Relaxed structures from a DFT study of Sn on In's site in ZnInGaO4 (R3m); ordered model

They can include metastable forms, forms that only their symmetry keeps from distorting, and reference structures, such as a clean host or a free molecule. Many lattices were held, and may come from another functional.

A supercell with the defect (9 Ga, 8 In, 36 O, 1 Sn and 9 Zn atoms, charge +1), relaxed in r2SCAN:
63
Lattice="-4.9757 -8.6182 0 -9.9514 0 0 3.3171 -3.8303 -8.603" pbc="T T T"
Zn -1.663 -6.705 -8.587
O -1.662 -10.522 -8.073
O 0.003 -7.662 -8.051
O -4.968 -4.795 -8.073
O -1.659 -4.783 -8.051
O 1.654 -4.789 -8.063
O -8.293 -10.532 -8.045
O -4.97 -10.529 -8.04
O -6.628 -7.657 -8.04
O -3.324 -7.664 -8.034
Ga -11.61 -10.542 -6.105
Ga -8.298 -10.538 -6.072
Ga -4.972 -10.537 -6.067
O -9.965 -9.583 -6.065
O -6.636 -9.578 -6.064
O -3.305 -9.584 -6.059
Ga -9.954 -7.661 -6.08
Ga -6.635 -7.657 -6.067
Ga -3.316 -7.661 -6.069
O -8.295 -6.693 -6.064
O -4.976 -6.69 -6.059
O -1.659 -6.705 -6.098
Ga -8.286 -4.785 -6.104
Ga -4.982 -4.785 -6.105
Ga -1.66 -4.791 -6.08
O -6.633 -3.831 -6.135
O -3.33 -3.84 -6.065
O 0.008 -3.839 -6.064
O -9.955 -7.659 -4.122
O -3.314 -7.659 -4.118
O -6.635 -7.648 -4.1
O -1.659 -4.793 -4.122
O -8.209 -4.74 -4.104
O -5.06 -4.739 -4.102
O -6.634 -2.014 -4.102
O -3.331 -1.924 -4.101
O 0.011 -1.923 -4.1
In -13.27 -9.57 -3.054
In -9.948 -9.569 -3.053
In -8.299 -6.709 -3.056
In -4.97 -6.708 -3.054
In -9.959 -3.834 -3.056
In -3.309 -3.831 -3.054
In -6.634 -9.576 -3.041
In -11.607 -6.702 -3.047
Sn -6.633 -3.83 -3.044
O -11.606 -8.633 -2.004
O -8.294 -8.614 -1.985
O -4.97 -8.615 -1.988
O -9.934 -5.736 -1.995
O -3.327 -5.736 -2.003
O -6.634 -5.649 -2.002
O -8.209 -2.922 -2.002
O -5.056 -2.92 -1.994
O -1.655 -2.877 -1.985
Zn -11.605 -8.614 -0.023
Zn -8.294 -8.612 -0.011
Zn -4.976 -8.617 -0.015
Zn -9.948 -5.742 -0.007
Zn -6.638 -5.736 0
Zn -3.312 -5.741 -0.023
Zn -8.287 -2.879 0
Zn -1.655 -2.874 -0.011

A supercell with the defect (25 Ga, 24 In, 100 O, 1 Sn and 25 Zn atoms, charge +1), relaxed in r2SCAN:
175
Lattice="-8.2929 -4.7879 8.603 0 9.5758 8.603 -8.2929 4.7879 -8.603" pbc="T T T"
Ga -9.942 3.836 -6.105
Ga -6.643 3.836 -6.105
O -8.293 4.788 -6.12
Ga -8.293 6.693 -6.105
O -9.866 3.88 -4.098
O -6.72 3.88 -4.098
O -8.293 6.604 -4.098
In -13.272 1.913 -3.058
In -3.313 1.913 -3.058
In -8.293 10.538 -3.058
In -9.958 1.907 -3.049
In -6.628 1.907 -3.049
In -11.62 4.786 -3.049
Sn -8.293 4.788 -3.04
In -4.966 4.786 -3.049
In -9.955 7.67 -3.049
In -6.631 7.67 -3.049
O -11.595 2.881 -1.996
O -4.991 2.881 -1.996
O -8.293 2.97 -1.995
O -9.867 5.697 -1.995
O -6.719 5.697 -1.995
O -8.293 8.601 -1.996
Zn -11.616 2.869 -0.01
Zn -8.293 2.878 0.015
Zn -4.97 2.87 -0.01
Zn -9.946 5.743 0.015
Zn -6.639 5.743 0.015
Zn -8.293 8.625 -0.01
O -13.275 1.911 0.563
O -9.952 1.922 0.55
O -6.634 1.922 0.55
O -3.31 1.911 0.563
O -11.605 4.784 0.55
O -8.293 4.788 0.566
O -4.981 4.784 0.55
O -9.946 7.658 0.55
O -6.64 7.658 0.55
O -8.293 10.541 0.563
Ga -11.614 -0.958 2.526
Ga -8.293 -0.956 2.526
Ga -4.972 -0.958 2.526
O -13.286 -0.008 2.544
O -9.956 0.002 2.509
O -6.629 0.002 2.509
O -3.299 -0.008 2.544
Ga -13.278 1.91 2.534
Ga -9.955 1.915 2.532
Ga -6.631 1.915 2.532
Ga -3.308 1.91 2.534
O -14.943 2.862 2.544
O -11.621 2.867 2.518
O -8.293 2.87 2.512
O -4.965 2.867 2.518
O -1.643 2.862 2.544
Ga -14.929 4.785 2.526
Ga -11.612 4.785 2.532
Ga -8.293 4.788 2.543
Ga -4.974 4.785 2.532
Ga -1.656 4.785 2.526
O -13.269 5.74 2.509
O -9.954 5.747 2.512
O -6.632 5.747 2.512
O -3.316 5.74 2.509
Ga -13.267 7.66 2.526
Ga -9.949 7.664 2.532
Ga -6.636 7.664 2.532
Ga -3.318 7.66 2.526
O -11.606 8.622 2.509
O -8.293 8.631 2.518
O -4.98 8.622 2.509
Ga -11.608 10.537 2.526
Ga -8.293 10.544 2.534
Ga -4.977 10.537 2.526
O -9.95 11.51 2.544
O -6.636 11.51 2.544
O -11.617 -0.956 4.481
O -8.293 -0.953 4.479
O -4.969 -0.956 4.481
O -13.284 1.906 4.502
O -9.955 1.915 4.487
O -6.631 1.915 4.487
O -3.301 1.906 4.502
O -14.929 4.781 4.481
O -11.611 4.785 4.487
O -8.293 4.788 4.489
O -4.974 4.785 4.487
O -1.656 4.781 4.481
O -13.265 7.658 4.479
O -9.949 7.664 4.487
O -6.636 7.664 4.487
O -3.321 7.658 4.479
O -11.605 10.539 4.481
O -4.98 10.539 4.481
O -8.293 10.551 4.502
In -8.293 -2.872 5.542
In -14.927 8.618 5.542
In -1.659 8.618 5.542
In -9.95 0.002 5.556
In -6.635 0.002 5.556
In -11.607 2.874 5.565
In -8.293 2.872 5.564
In -4.979 2.874 5.565
In -13.267 5.746 5.556
In -9.952 5.746 5.564
In -6.634 5.746 5.564
In -3.319 5.746 5.556
In -11.609 8.616 5.556
In -8.293 8.615 5.565
In -4.977 8.616 5.556
O -9.955 -1.916 6.609
O -6.63 -1.916 6.609
O -11.622 0.955 6.624
O -8.293 0.954 6.623
O -4.964 0.955 6.624
O -13.277 3.821 6.624
O -9.952 3.83 6.624
O -6.633 3.83 6.624
O -3.309 3.822 6.624
O -14.929 6.7 6.609
O -11.613 6.705 6.623
O -8.293 6.704 6.624
O -4.973 6.705 6.623
O -1.656 6.7 6.609
O -13.267 9.579 6.609
O -9.948 9.588 6.624
O -6.638 9.588 6.624
O -3.319 9.579 6.609
Zn -9.953 -1.917 8.576
Zn -6.633 -1.917 8.576
Zn -11.607 0.956 8.601
Zn -8.293 0.953 8.596
Zn -4.979 0.956 8.601
Zn -13.268 3.834 8.601
Zn -9.951 3.831 8.598
Zn -6.634 3.831 8.598
Zn -3.317 3.834 8.601
Zn -14.929 6.703 8.576
Zn -11.614 6.705 8.596
Zn -8.293 6.703 8.598
Zn -4.971 6.706 8.596
Zn -1.656 6.703 8.576
Zn -13.269 9.578 8.576
Zn -9.954 9.574 8.601
Zn -6.631 9.574 8.601
Zn -3.316 9.578 8.576
O -8.293 -2.872 9.142
O -14.926 8.618 9.142
O -1.659 8.618 9.142
O -9.952 -0.013 9.162
O -6.633 -0.013 9.162
O -11.613 2.871 9.159
O -8.293 2.868 9.157
O -4.972 2.871 9.159
O -9.956 5.748 9.157
O -6.63 5.748 9.157
O -13.28 5.751 9.162
O -3.305 5.751 9.162
O -11.621 8.625 9.162
O -8.293 8.622 9.159
O -4.965 8.625 9.162
O -8.293 0.954 11.114
Ga -8.293 2.873 11.125
O -9.953 3.83 11.112
O -6.633 3.83 11.112
Ga -9.951 5.746 11.125
Ga -6.634 5.746 11.125
O -11.613 6.705 11.114
O -8.293 6.705 11.112
O -4.973 6.705 11.114
O -8.293 2.871 13.078
O -9.952 5.746 13.078
O -6.633 5.746 13.078
O -8.293 4.788 15.206
Zn -8.293 4.788 17.17

A supercell with the defect (9 Ga, 8 In, 36 O, 1 Sn and 9 Zn atoms, charge +1), relaxed in HSE06:
63
Lattice="-4.9688 -8.6062 0 -9.9376 0 0 3.3125 -3.825 -8.6122" pbc="T T T"
Zn -1.663 -6.696 -8.601
O -1.66 -10.508 -8.074
O 0.002 -7.651 -8.05
O -4.962 -4.788 -8.074
O -1.657 -4.777 -8.05
O 1.652 -4.782 -8.063
O -8.281 -10.518 -8.045
O -4.964 -10.514 -8.04
O -3.319 -7.652 -8.031
O -6.619 -7.646 -8.04
Ga -11.594 -10.528 -6.111
Ga -8.287 -10.523 -6.074
Ga -4.965 -10.523 -6.069
O -9.952 -9.571 -6.065
O -6.628 -9.565 -6.061
O -3.3 -9.572 -6.058
Ga -9.941 -7.65 -6.082
Ga -6.626 -7.646 -6.069
Ga -3.311 -7.65 -6.07
O -8.284 -6.683 -6.063
O -4.97 -6.679 -6.058
O -1.657 -6.695 -6.094
Ga -8.275 -4.778 -6.109
Ga -4.976 -4.778 -6.11
Ga -1.658 -4.784 -6.082
O -6.624 -3.825 -6.131
O -3.326 -3.835 -6.065
O 0.009 -3.834 -6.063
O -9.941 -7.649 -4.123
O -6.626 -7.636 -4.1
O -3.31 -7.649 -4.119
O -1.657 -4.785 -4.123
O -8.196 -4.733 -4.104
O -5.054 -4.731 -4.101
O -6.624 -2.012 -4.101
O -3.327 -1.921 -4.101
O 0.012 -1.921 -4.1
In -13.251 -9.556 -3.062
In -9.934 -9.556 -3.062
In -11.591 -6.693 -3.058
In -8.287 -6.699 -3.064
In -4.964 -6.698 -3.062
In -9.945 -3.828 -3.064
Sn -6.623 -3.824 -3.054
In -3.305 -3.826 -3.062
In -6.625 -9.563 -3.05
O -11.59 -8.62 -2.018
O -8.283 -8.602 -1.999
O -4.963 -8.603 -2.003
O -9.92 -5.727 -2.009
O -3.322 -5.728 -2.018
O -6.625 -5.638 -2.015
O -8.195 -2.919 -2.015
O -5.051 -2.917 -2.008
O -1.653 -2.872 -1.999
Zn -11.589 -8.602 -0.028
Zn -8.282 -8.601 -0.016
Zn -4.968 -8.605 -0.023
Zn -9.935 -5.734 -0.013
Zn -6.63 -5.726 -0.004
Zn -3.308 -5.733 -0.028
Zn -8.275 -2.876 -0.005
Zn -1.653 -2.871 -0.017

A supercell with the defect (9 Ga, 8 In, 36 O, 1 Sn and 9 Zn atoms, charge +1), relaxed in PBEsol:
63
Lattice="-4.9748 -8.6167 0 -9.9497 0 0 3.3166 -3.8296 -8.5971" pbc="T T T"
Zn -3.321 -9.564 -8.596
Zn -4.97 -6.709 -8.596
Zn -1.663 -6.703 -8.581
O -1.661 -10.521 -8.07
O -4.968 -4.793 -8.07
O 1.654 -4.788 -8.06
O -8.292 -10.53 -8.042
O -4.97 -10.527 -8.037
O -6.628 -7.655 -8.037
O -3.323 -7.662 -8.031
O 0.003 -7.66 -8.048
O -1.658 -4.782 -8.048
Ga -11.608 -10.539 -6.103
Ga -8.297 -10.536 -6.067
Ga -4.971 -10.535 -6.062
O -9.963 -9.582 -6.063
O -6.635 -9.577 -6.061
O -3.305 -9.583 -6.056
Ga -9.952 -7.66 -6.076
Ga -6.634 -7.656 -6.062
Ga -3.315 -7.659 -6.064
O -8.294 -6.692 -6.061
O -4.975 -6.689 -6.056
O -1.659 -6.704 -6.096
Ga -8.285 -4.785 -6.101
Ga -4.981 -4.784 -6.103
Ga -1.659 -4.79 -6.076
O -6.632 -3.83 -6.126
O -3.329 -3.84 -6.062
O 0.008 -3.839 -6.061
O -9.954 -7.658 -4.117
O -3.313 -7.658 -4.113
O -6.634 -7.647 -4.096
O -1.659 -4.792 -4.117
O -8.213 -4.742 -4.1
O -5.053 -4.741 -4.098
O -6.633 -2.007 -4.098
O -3.33 -1.923 -4.097
O 0.011 -1.923 -4.096
In -8.298 -6.708 -3.052
In -9.958 -3.833 -3.052
In -13.268 -9.567 -3.05
In -9.946 -9.567 -3.049
In -6.633 -9.575 -3.039
In -11.605 -6.701 -3.043
In -4.969 -6.707 -3.05
Sn -6.631 -3.829 -3.042
In -3.308 -3.831 -3.049
O -11.605 -8.63 -2
O -8.293 -8.613 -1.983
O -4.97 -8.614 -1.987
O -9.933 -5.735 -1.991
O -6.633 -5.654 -1.997
O -3.326 -5.736 -2
O -8.213 -2.918 -1.997
O -5.051 -2.916 -1.99
O -1.655 -2.875 -1.983
Zn -11.603 -8.612 -0.022
Zn -8.292 -8.61 -0.011
Zn -4.975 -8.615 -0.017
Zn -9.947 -5.741 -0.006
Zn -3.312 -5.74 -0.022
Zn -1.655 -2.873 -0.011
